Relaxed structures: PdZn

In PdZn, every Pd atom was replaced by Li, Ni or Pt. Each began in the structure of PdZn, and the atoms and the lattice relaxed within its symmetry.

PdZn (P4/mmm), relaxed in MS2 (VASP):
{"group": "P4/mmm", "cell": {"a": 2.888, "c": 3.295}, "sites": [["Pd", "1a", 0, 0, 0], ["Zn", "1d", 0.5, 0.5, 0.5]]}

LiZn (P4/mmm), relaxed in PBE (VASP):
{"group": "P4/mmm", "cell": {"a": 3.039, "c": 3.227}, "sites": [["Li", "1a", 0, 0, 0], ["Zn", "1d", 0.5, 0.5, 0.5]]}

NiZn (P4/mmm), relaxed in MS2 (VASP):
{"group": "P4/mmm", "cell": {"a": 2.65, "c": 3.246}, "sites": [["Ni", "1a", 0, 0, 0], ["Zn", "1d", 0.5, 0.5, 0.5]]}

PtZn (P4/mmm), relaxed in MS2 (VASP):
{"group": "P4/mmm", "cell": {"a": 2.809, "c": 3.519}, "sites": [["Pt", "1a", 0, 0, 0], ["Zn", "1d", 0.5, 0.5, 0.5]]}

NiZn (P4/mmm), held on the lattice of PdZn, spin-polarized, relaxed in PBEsol (GPAW):
{"group": "P4/mmm", "cell": {"a": 2.867, "c": 3.342}, "sites": [["Ni", "1a", 0, 0, 0], ["Zn", "1d", 0.5, 0.5, 0.5]]}

NiZn (P4/mmm), held on the lattice of PdZn, spin-polarized, relaxed in PBE (VASP):
{"group": "P4/mmm", "cell": {"a": 2.916, "c": 3.403}, "sites": [["Ni", "1a", 0, 0, 0], ["Zn", "1d", 0.5, 0.5, 0.5]]}

NiZn (P4/mmm), held on the lattice of PdZn, spin-polarized, relaxed in MS2 (VASP):
{"group": "P4/mmm", "cell": {"a": 2.887, "c": 3.294}, "sites": [["Ni", "1a", 0, 0, 0], ["Zn", "1d", 0.5, 0.5, 0.5]]}
